Relaxed structures: HfZr2SnSe8

In HfZr2SnSe8, one Hf atom in 4 was replaced by V, Nb or In. All runs used one cell of 48 atoms, in which the atoms and the lattice relaxed.

HfZr2SnSe8 (P-3m1), relaxed in r2SCAN+D3(BJ) (our DFT code):
{"group": "P-3m1", "cell": {"a": 3.791, "c": 24.749}, "sites": [["Hf", "1a", 0, 0, 0], ["Se", "2d", "1/3", "2/3", 0.0622], ["Se", "2d", "1/3", "2/3", 0.3125], ["Se", "2d", "1/3", "2/3", 0.564], ["Se", "2d", "1/3", "2/3", 0.8139], ["Sn", "1b", 0, 0, 0.5], ["Zr", "2c", 0, 0, 0.2493]]}

HfZr2SnSe8 (P-3m1), relaxed in rVV10 (our DFT code):
{"group": "P-3m1", "cell": {"a": 3.844, "c": 24.67}, "sites": [["Hf", "1a", 0, 0, 0], ["Se", "2d", "1/3", "2/3", 0.1851], ["Se", "2d", "1/3", "2/3", 0.4337], ["Se", "2d", "1/3", "2/3", 0.6862], ["Se", "2d", "1/3", "2/3", 0.9366], ["Sn", "1b", 0, 0, 0.5], ["Zr", "2c", 0, 0, 0.2493]]}

HfZr2SnSe8 (P-3m1), relaxed in vdW-DF3-opt2 (Quantum ESPRESSO):
{"group": "P-3m1", "cell": {"a": 3.784, "c": 24.569}, "sites": [["Hf", "1a", 0, 0, 0], ["Se", "2d", "1/3", "2/3", 0.1852], ["Se", "2d", "1/3", "2/3", 0.4347], ["Se", "2d", "1/3", "2/3", 0.6868], ["Se", "2d", "1/3", "2/3", 0.937], ["Sn", "1b", 0, 0, 0.5], ["Zr", "2c", 0, 0, 0.2491]]}

HfZr2SnSe8 (P-3m1), relaxed in HSE06+D3(BJ) (our DFT code):
{"group": "P-3m1", "cell": {"a": 3.733, "c": 23.845}, "sites": [["Hf", "1a", 0, 0, 0], ["Se", "2d", "1/3", "2/3", 0.0653], ["Se", "2d", "1/3", "2/3", 0.3155], ["Se", "2d", "1/3", "2/3", 0.5662], ["Se", "2d", "1/3", "2/3", 0.8164], ["Sn", "1b", 0, 0, 0.5], ["Zr", "2c", 0, 0, 0.2495]]}

V substituting for Hf in HfZr2SnSe8 (P-3m1), 1 in 4, spin-polarized, relaxed in r2SCAN+D3(BJ) (our DFT code):
{"group": "P-3m1", "cell": {"a": 7.55, "c": 24.655}, "sites": [["Hf", "3e", 0, 0.5, 0], ["Se", "2d", "1/3", "2/3", 0.1841], ["Se", "2d", "1/3", "2/3", 0.4356], ["Se", "2d", "1/3", "2/3", 0.6883], ["Se", "2d", "1/3", "2/3", 0.9371], ["Se", "6i", 0.1618, 0.3236, 0.0607], ["Se", "6i", 0.1664, 0.3327, 0.8155], ["Se", "6i", 0.1667, 0.3333, 0.5644], ["Se", "6i", 0.1669, 0.3339, 0.3119], ["Sn", "1b", 0, 0, 0.5], ["Sn", "3f", 0, 0.5, 0.5], ["V", "1a", 0, 0, 0], ["Zr", "2c", 0, 0, 0.2484], ["Zr", "6i", 0, 0.5, 0.248]]}

V substituting for Hf in HfZr2SnSe8 (P-3m1), 1 in 4, spin-polarized, relaxed in rVV10 (our DFT code):
{"group": "P-3m1", "cell": {"a": 7.66, "c": 24.525}, "sites": [["Hf", "3e", 0, 0.5, 0], ["Se", "2d", "1/3", "2/3", 0.1826], ["Se", "2d", "1/3", "2/3", 0.4332], ["Se", "2d", "1/3", "2/3", 0.6872], ["Se", "2d", "1/3", "2/3", 0.9359], ["Se", "6i", 0.1608, 0.3216, 0.0618], ["Se", "6i", 0.1662, 0.3324, 0.8168], ["Se", "6i", 0.1667, 0.3334, 0.5668], ["Se", "6i", 0.1671, 0.3341, 0.313], ["Sn", "1b", 0, 0, 0.5], ["Sn", "3f", 0, 0.5, 0.5], ["V", "1a", 0, 0, 0], ["Zr", "2c", 0, 0, 0.2484], ["Zr", "6i", 0, 0.5, 0.7523]]}

Nb substituting for Hf in HfZr2SnSe8 (P-3m1), 1 in 4, spin-polarized, relaxed in r2SCAN+D3(BJ) (our DFT code):
{"group": "P-3m1", "cell": {"a": 7.555, "c": 24.735}, "sites": [["Hf", "3e", 0, 0.5, 0], ["Nb", "1a", 0, 0, 0], ["Se", "2d", "1/3", "2/3", 0.1851], ["Se", "2d", "1/3", "2/3", 0.4358], ["Se", "2d", "1/3", "2/3", 0.6879], ["Se", "2d", "1/3", "2/3", 0.9375], ["Se", "6i", 0.1644, 0.3288, 0.0621], ["Se", "6i", 0.1665, 0.333, 0.8148], ["Se", "6i", 0.1667, 0.3334, 0.5642], ["Se", "6i", 0.1668, 0.3336, 0.3122], ["Sn", "1b", 0, 0, 0.5], ["Sn", "3f", 0, 0.5, 0.5], ["Zr", "2c", 0, 0, 0.2488], ["Zr", "6i", 0, 0.5, 0.7514]]}

Nb substituting for Hf in HfZr2SnSe8 (P-3m1), 1 in 4, spin-polarized, relaxed in rVV10 (our DFT code):
{"group": "P-3m1", "cell": {"a": 7.661, "c": 24.674}, "sites": [["Hf", "3e", 0, 0.5, 0], ["Nb", "1a", 0, 0, 0], ["Se", "2d", "1/3", "2/3", 0.1841], ["Se", "2d", "1/3", "2/3", 0.4336], ["Se", "2d", "1/3", "2/3", 0.6867], ["Se", "2d", "1/3", "2/3", 0.9364], ["Se", "6i", 0.1642, 0.3285, 0.0633], ["Se", "6i", 0.1665, 0.333, 0.8157], ["Se", "6i", 0.1667, 0.3334, 0.5664], ["Se", "6i", 0.1668, 0.3337, 0.3134], ["Sn", "1b", 0, 0, 0.5], ["Sn", "3f", 0, 0.5, 0.5], ["Zr", "2c", 0, 0, 0.249], ["Zr", "6i", 0, 0.5, 0.7513]]}

In substituting for Hf in HfZr2SnSe8 (P-3m1), 1 in 4, relaxed in r2SCAN+D3(BJ) (our DFT code):
{"group": "P-3m1", "cell": {"a": 7.597, "c": 24.585}, "sites": [["Hf", "3e", 0, 0.5, 0], ["In", "1a", 0, 0, 0], ["Se", "2d", "1/3", "2/3", 0.1859], ["Se", "2d", "1/3", "2/3", 0.4357], ["Se", "2d", "1/3", "2/3", 0.6873], ["Se", "2d", "1/3", "2/3", 0.9368], ["Se", "6i", 0.1666, 0.3331, 0.3126], ["Se", "6i", 0.1667, 0.3333, 0.5643], ["Se", "6i", 0.1667, 0.3335, 0.8143], ["Se", "6i", 0.1714, 0.3428, 0.0635], ["Sn", "1b", 0, 0, 0.5], ["Sn", "3f", 0, 0.5, 0.5], ["Zr", "2c", 0, 0, 0.2489], ["Zr", "6i", 0, 0.5, 0.249]]}

In substituting for Hf in HfZr2SnSe8 (P-3m1), 1 in 4, relaxed in rVV10 (our DFT code):
{"group": "P-3m1", "cell": {"a": 7.713, "c": 24.506}, "sites": [["Hf", "3e", 0, 0.5, 0], ["In", "1a", 0, 0, 0], ["Se", "2d", "1/3", "2/3", 0.185], ["Se", "2d", "1/3", "2/3", 0.4335], ["Se", "2d", "1/3", "2/3", 0.686], ["Se", "2d", "1/3", "2/3", 0.9356], ["Se", "6i", 0.1665, 0.3331, 0.3139], ["Se", "6i", 0.1667, 0.3333, 0.5665], ["Se", "6i", 0.1667, 0.3335, 0.8152], ["Se", "6i", 0.1723, 0.3445, 0.0648], ["Sn", "1b", 0, 0, 0.5], ["Sn", "3f", 0, 0.5, 0.5], ["Zr", "2c", 0, 0, 0.249], ["Zr", "6i", 0, 0.5, 0.7509]]}

In substituting for Hf in HfZr2SnSe8 (P-3m1), 1 in 4, relaxed in vdW-DF3-opt2 (Quantum ESPRESSO):
{"group": "P-3m1", "cell": {"a": 7.588, "c": 24.371}, "sites": [["Hf", "3e", 0, 0.5, 0], ["In", "1a", 0, 0, 0], ["Se", "2d", "1/3", "2/3", 0.1851], ["Se", "2d", "1/3", "2/3", 0.4343], ["Se", "2d", "1/3", "2/3", 0.6864], ["Se", "2d", "1/3", "2/3", 0.936], ["Se", "6i", 0.1666, 0.3331, 0.3135], ["Se", "6i", 0.1667, 0.3333, 0.5657], ["Se", "6i", 0.1667, 0.3335, 0.8151], ["Se", "6i", 0.1719, 0.3438, 0.0644], ["Sn", "1b", 0, 0, 0.5], ["Sn", "3f", 0, 0.5, 0.5], ["Zr", "2c", 0, 0, 0.249], ["Zr", "6i", 0, 0.5, 0.2491]]}
